Relaxed structures: SnGe2

In SnGe2, one Sn atom in 8 (site 2 of 4) was replaced by In or Bi. All runs used one cell of 24 atoms, in which the atoms and the lattice relaxed.

In substituting for Sn (site 2 of 4) in SnGe2 (Pmm2), 1 in 8, relaxed in r2SCAN:
24
Lattice="-4.1499 4.2388 0 -4.1499 -4.2388 0 -4.1499 0 18.2281" pbc="T T T"
Ge -8.3 0 0.254
Ge -4.15 0 0.26
Ge -6.227 0 1.645
Ge -2.073 0 1.645
Ge -6.225 -2.119 3.004
Ge -6.225 2.119 3.004
Sn -4.15 -2.113 4.598
Sn -4.15 2.113 4.598
Ge -8.3 0 6.152
Ge -4.15 0 6.175
Ge -6.238 0 7.544
Ge -2.062 0 7.544
Ge -6.225 -2.119 8.914
Ge -6.225 2.119 8.914
Ge -8.3 -2.112 10.303
Ge -8.3 2.112 10.303
In -8.3 0 11.81
Sn -4.15 0 11.849
Sn -10.333 0 13.766
Sn -6.267 0 13.766
Ge -6.225 -2.119 15.308
Ge -6.225 2.119 15.308
Sn -8.3 -2.117 16.921
Sn -8.3 2.117 16.921

In substituting for Sn (site 2 of 4) in SnGe2 (Pmm2), 1 in 8, relaxed in PBEsol:
24
Lattice="-4.1448 4.2297 0 -4.1448 -4.2297 0 -4.1448 0 18.1929" pbc="T T T"
Ge -8.29 0 0.255
Ge -4.145 0 0.258
Ge -6.219 0 1.642
Ge -2.071 0 1.642
Ge -6.217 -2.115 2.997
Ge -6.217 2.115 2.997
Sn -4.145 -2.108 4.588
Sn -4.145 2.108 4.588
Ge -8.29 0 6.142
Ge -4.145 0 6.167
Ge -6.231 0 7.532
Ge -2.059 0 7.532
Ge -6.217 -2.115 8.9
Ge -6.217 2.115 8.9
Ge -8.29 -2.111 10.285
Ge -8.29 2.111 10.285
In -8.29 0 11.787
Sn -4.145 0 11.839
Sn -10.313 0 13.732
Sn -6.267 0 13.732
Ge -6.217 -2.115 15.275
Ge -6.217 2.115 15.275
Sn -8.29 -2.114 16.885
Sn -8.29 2.114 16.885

Bi substituting for Sn (site 2 of 4) in SnGe2 (Pmm2), 1 in 8, relaxed in r2SCAN:
24
Lattice="-4.2409 4.2538 0 -4.2409 -4.2538 0 -4.2409 0 18.1516" pbc="T T T"
Ge -8.482 0 0.262
Ge -4.241 0 0.284
Ge -6.367 0 1.636
Ge -2.114 0 1.636
Ge -6.361 -2.127 2.992
Ge -6.361 2.127 2.992
Sn -4.241 -2.121 4.559
Sn -4.241 2.121 4.559
Ge -8.482 0 6.113
Ge -4.241 0 6.136
Ge -6.369 0 7.482
Ge -2.113 0 7.482
Ge -6.361 -2.127 8.844
Ge -6.361 2.127 8.844
Ge -8.482 -2.204 10.187
Ge -8.482 2.204 10.187
Bi -8.482 0 11.846
Sn -4.241 0 11.846
Sn -10.675 0 13.741
Sn -6.289 0 13.741
Ge -6.361 -2.127 15.288
Ge -6.361 2.127 15.288
Sn -8.482 -2.118 16.861
Sn -8.482 2.118 16.861

Bi substituting for Sn (site 2 of 4) in SnGe2 (Pmm2), 1 in 8, relaxed in PBEsol:
24
Lattice="-4.2346 4.2464 0 -4.2346 -4.2464 0 -4.2346 0 18.0912" pbc="T T T"
Ge -8.469 0 0.264
Ge -4.235 0 0.287
Ge -6.358 0 1.632
Ge -2.111 0 1.632
Ge -6.352 -2.123 2.982
Ge -6.352 2.123 2.982
Sn -4.235 -2.119 4.546
Sn -4.235 2.119 4.546
Ge -8.469 0 6.1
Ge -4.235 0 6.116
Ge -6.356 0 7.459
Ge -2.113 0 7.459
Ge -6.352 -2.123 8.813
Ge -6.352 2.123 8.813
Ge -8.469 -2.193 10.15
Ge -8.469 2.193 10.15
Bi -8.469 0 11.812
Sn -4.235 0 11.796
Sn -10.668 0 13.692
Sn -6.271 0 13.692
Ge -6.352 -2.123 15.236
Ge -6.352 2.123 15.236
Sn -8.469 -2.114 16.805
Sn -8.469 2.114 16.805
